Computed properties of SnGeTi4O12 (C2)

SnGeTi4O12 was built from GeSi2O6 (C2; itself made from SiO2 by substitution) by replacing 50% of the Ge by Sn in an ordered pattern, then replacing Si by Ti.

Method
Structure relaxed by PBEsol in a DFT program. Also run on that structure: the hybrid HSE03. Relaxed separately: the machine-learned potential MACE-MPA-0.

Computing times, on virtual CPUs of a shared Intel Xeon (Granite Rapids) server
Method | k-points | One run
PBEsol | 5×5×2 | 2.5 min on 1 CPU
r2SCAN | 5×5×2 | 95 s on 1 CPU
HSE03 | 3×3×1 | 5.2 min on 1 CPU
MACE-MPA-0 | n/a | under 1 s on 1 CPU
One run is the wall time to compute the 18-atom cell from scratch, at fixed geometry with those k-points, plus any analysis of its bands, orbitals and charges, which differs between methods.

Structure
data_SnGeTi4O12
_symmetry_space_group_name_H-M 'C2'
_symmetry_Int_Tables_number 5
_cell_length_a 9.486
_cell_length_b 5.591
_cell_length_c 12.141
_cell_angle_alpha 90
_cell_angle_beta 91.57
_cell_angle_gamma 90
loop_
_atom_site_label
_atom_site_fract_x
_atom_site_fract_y
_atom_site_fract_z
O1 0.289 0.4465 0.237
O2 0.2068 0.9495 0.2717
O3 0.1539 0.7282 0.0552
O4 0.3655 0.204 0.4452
O5 0.0675 0.3403 0.3963
O6 0.0579 0.336 0.876
Ti1 0.2303 0.2339 0.3386
Ti2 0.2736 0.7366 0.173
Sn1 0 0.5289 0
Ge1 0 0.5214 0.5

Ti has 4 O at 1.80 to 1.81 Å; Sn has 4 O at 1.94 Å; Ge has 4 O at 1.75 Å.

Properties
Property | PBEsol | HSE03 | MACE-MPA-0
Band gap (eV) | 3.67 | 5.17 | n/a
Formation energy (eV/atom) | −2.502 | n/a | −2.664
Volume per atom (Å³) | 17.88 | n/a | 18.99
Bulk modulus (GPa) | n/a | n/a | 15

In PBEsol the gap is nearly direct; the valence edge is mainly O p; the conduction edge is mainly Ti d.

Stability
At 0 K, MACE-MPA-0 finds no imaginary vibration in a supercell of 72 atoms.